Relaxed structures: VSi2

In VSi2, one Si atom in 18 was replaced by Ge, Sn or Pb. All runs used one cell of 27 atoms, in which the atoms and the lattice relaxed.

VSi2 (I4/mmm), relaxed in r2SCAN+SOC:
{"group": "I4/mmm", "cell": {"a": 3.119, "c": 7.744}, "sites": [["Si", "4e", 0, 0, 0.3354], ["V", "2a", 0, 0, 0]]}

Ge substituting for Si in VSi2 (I4/mmm), 1 in 18, relaxed in r2SCAN:
{"group": "I4mm", "cell": {"a": 9.382, "c": 7.766}, "sites": [["Ge", "2a", 0, 0, 0.6677], ["Si", "2a", 0, 0, 0.002], ["Si", "8c", 0.1667, 0.1667, 0.1689], ["Si", "8c", 0.1689, 0.1689, 0.4962], ["Si", "8d", 0, 0.3333, 0.6689], ["Si", "8d", 0, 0.3335, 0.998], ["V", "2a", 0, 0, 0.3317], ["V", "8c", 0.1673, 0.1673, 0.8342], ["V", "8d", 0, 0.3333, 0.3334]]}

Ge substituting for Si in VSi2 (I4/mmm), 1 in 18, relaxed in PBEsol:
{"group": "I4mm", "cell": {"a": 9.357, "c": 7.773}, "sites": [["Ge", "2a", 0, 0, 0.668], ["Si", "2a", 0, 0, 0.0016], ["Si", "8c", 0.1667, 0.1667, 0.1691], ["Si", "8c", 0.1687, 0.1687, 0.4961], ["Si", "8d", 0, 0.3333, 0.6691], ["Si", "8d", 0, 0.3335, 0.9978], ["V", "2a", 0, 0, 0.3317], ["V", "8c", 0.1673, 0.1673, 0.8342], ["V", "8d", 0, 0.3333, 0.3334]]}

Ge substituting for Si in VSi2 (I4/mmm), 1 in 18, relaxed in r2SCAN+SOC:
{"group": "I4mm", "cell": {"a": 9.382, "c": 7.766}, "sites": [["Ge", "2a", 0, 0, 0.6677], ["Si", "2a", 0, 0, 0.002], ["Si", "8c", 0.1667, 0.1667, 0.1689], ["Si", "8c", 0.1689, 0.1689, 0.4962], ["Si", "8d", 0, 0.3333, 0.6689], ["Si", "8d", 0, 0.3335, 0.998], ["V", "2a", 0, 0, 0.3317], ["V", "8c", 0.1673, 0.1673, 0.8342], ["V", "8d", 0, 0.3333, 0.3334]]}

Ge substituting for Si in VSi2 (I4/mmm), 1 in 18, relaxed in HSE06:
{"group": "I4mm", "cell": {"a": 9.349, "c": 7.75}, "sites": [["Ge", "2a", 0, 0, 0.6685], ["Si", "2a", 0, 0, 0.0009], ["Si", "8c", 0.1667, 0.1667, 0.1698], ["Si", "8c", 0.1688, 0.1688, 0.4952], ["Si", "8d", 0, 0.3332, 0.6699], ["Si", "8d", 0, 0.3335, 0.9971], ["V", "2a", 0, 0, 0.3315], ["V", "8c", 0.1673, 0.1673, 0.8343], ["V", "8d", 0, 0.3333, 0.3334]]}

Sn substituting for Si in VSi2 (I4/mmm), 1 in 18, relaxed in r2SCAN:
{"group": "I4mm", "cell": {"a": 9.452, "c": 7.827}, "sites": [["Si", "2a", 0, 0, 0.0066], ["Si", "8c", 0.1663, 0.1663, 0.1686], ["Si", "8c", 0.1724, 0.1724, 0.4926], ["Si", "8d", 0, 0.333, 0.6699], ["Si", "8d", 0, 0.3339, 0.9987], ["Sn", "2a", 0, 0, 0.6652], ["V", "2a", 0, 0, 0.3261], ["V", "8c", 0.1704, 0.1704, 0.8374], ["V", "8d", 0, 0.334, 0.3334]]}

Sn substituting for Si in VSi2 (I4/mmm), 1 in 18, relaxed in PBEsol:
{"group": "I4mm", "cell": {"a": 9.424, "c": 7.834}, "sites": [["Si", "2a", 0, 0, 0.0062], ["Si", "8c", 0.1664, 0.1664, 0.1688], ["Si", "8c", 0.172, 0.172, 0.4924], ["Si", "8d", 0, 0.3331, 0.67], ["Si", "8d", 0, 0.3339, 0.9984], ["Sn", "2a", 0, 0, 0.6655], ["V", "2a", 0, 0, 0.3264], ["V", "8c", 0.1702, 0.1702, 0.8374], ["V", "8d", 0, 0.334, 0.3334]]}

Sn substituting for Si in VSi2 (I4/mmm), 1 in 18, relaxed in r2SCAN+SOC:
{"group": "I4mm", "cell": {"a": 9.452, "c": 7.826}, "sites": [["Si", "2a", 0, 0, 0.0066], ["Si", "8c", 0.1662, 0.1662, 0.1686], ["Si", "8c", 0.1724, 0.1724, 0.4926], ["Si", "8d", 0, 0.333, 0.6699], ["Si", "8d", 0, 0.3339, 0.9987], ["Sn", "2a", 0, 0, 0.6653], ["V", "2a", 0, 0, 0.3261], ["V", "8c", 0.1704, 0.1704, 0.8374], ["V", "8d", 0, 0.334, 0.3334]]}

Sn substituting for Si in VSi2 (I4/mmm), 1 in 18, relaxed in HSE06:
{"group": "I4mm", "cell": {"a": 9.416, "c": 7.812}, "sites": [["Si", "2a", 0, 0, 0.0059], ["Si", "8c", 0.1662, 0.1662, 0.1693], ["Si", "8c", 0.1723, 0.1723, 0.4913], ["Si", "8d", 0, 0.333, 0.671], ["Si", "8d", 0, 0.3338, 0.9978], ["Sn", "2a", 0, 0, 0.666], ["V", "2a", 0, 0, 0.3258], ["V", "8c", 0.1706, 0.1706, 0.8377], ["V", "8d", 0, 0.3341, 0.3334]]}

Pb substituting for Si in VSi2 (I4/mmm), 1 in 18, relaxed in r2SCAN:
{"group": "I4mm", "cell": {"a": 9.489, "c": 7.852}, "sites": [["Pb", "2a", 0, 0, 0.6641], ["Si", "2a", 0, 0, 0.01], ["Si", "8c", 0.1663, 0.1663, 0.1688], ["Si", "8c", 0.1742, 0.1742, 0.4913], ["Si", "8d", 0, 0.3337, 0.6703], ["Si", "8d", 0, 0.3339, 0.9985], ["V", "2a", 0, 0, 0.3239], ["V", "8c", 0.1711, 0.1711, 0.8381], ["V", "8d", 0, 0.3339, 0.3335]]}

Pb substituting for Si in VSi2 (I4/mmm), 1 in 18, relaxed in PBEsol:
{"group": "I4mm", "cell": {"a": 9.457, "c": 7.86}, "sites": [["Pb", "2a", 0, 0, 0.6644], ["Si", "2a", 0, 0, 0.0094], ["Si", "8c", 0.1664, 0.1664, 0.169], ["Si", "8c", 0.1738, 0.1738, 0.4911], ["Si", "8d", 0, 0.3337, 0.6703], ["Si", "8d", 0, 0.3339, 0.9983], ["V", "2a", 0, 0, 0.3242], ["V", "8c", 0.1709, 0.1709, 0.8382], ["V", "8d", 0, 0.3339, 0.3335]]}

Pb substituting for Si in VSi2 (I4/mmm), 1 in 18, relaxed in r2SCAN+SOC:
{"group": "I4mm", "cell": {"a": 9.487, "c": 7.849}, "sites": [["Pb", "2a", 0, 0, 0.6644], ["Si", "2a", 0, 0, 0.0102], ["Si", "8c", 0.1663, 0.1663, 0.1688], ["Si", "8c", 0.1742, 0.1742, 0.4914], ["Si", "8d", 0, 0.3338, 0.9984], ["Si", "8d", 0, 0.3339, 0.6701], ["V", "2a", 0, 0, 0.3242], ["V", "8c", 0.1709, 0.1709, 0.8379], ["V", "8d", 0, 0.3338, 0.3336]]}

Pb substituting for Si in VSi2 (I4/mmm), 1 in 18, relaxed in HSE06:
{"group": "I4mm", "cell": {"a": 9.449, "c": 7.838}, "sites": [["Pb", "2a", 0, 0, 0.6647], ["Si", "2a", 0, 0, 0.0091], ["Si", "8c", 0.1662, 0.1662, 0.1694], ["Si", "8c", 0.174, 0.174, 0.4901], ["Si", "8d", 0, 0.3337, 0.6714], ["Si", "8d", 0, 0.3338, 0.9977], ["V", "2a", 0, 0, 0.3235], ["V", "8c", 0.1712, 0.1712, 0.8386], ["V", "8d", 0, 0.3339, 0.3336]]}
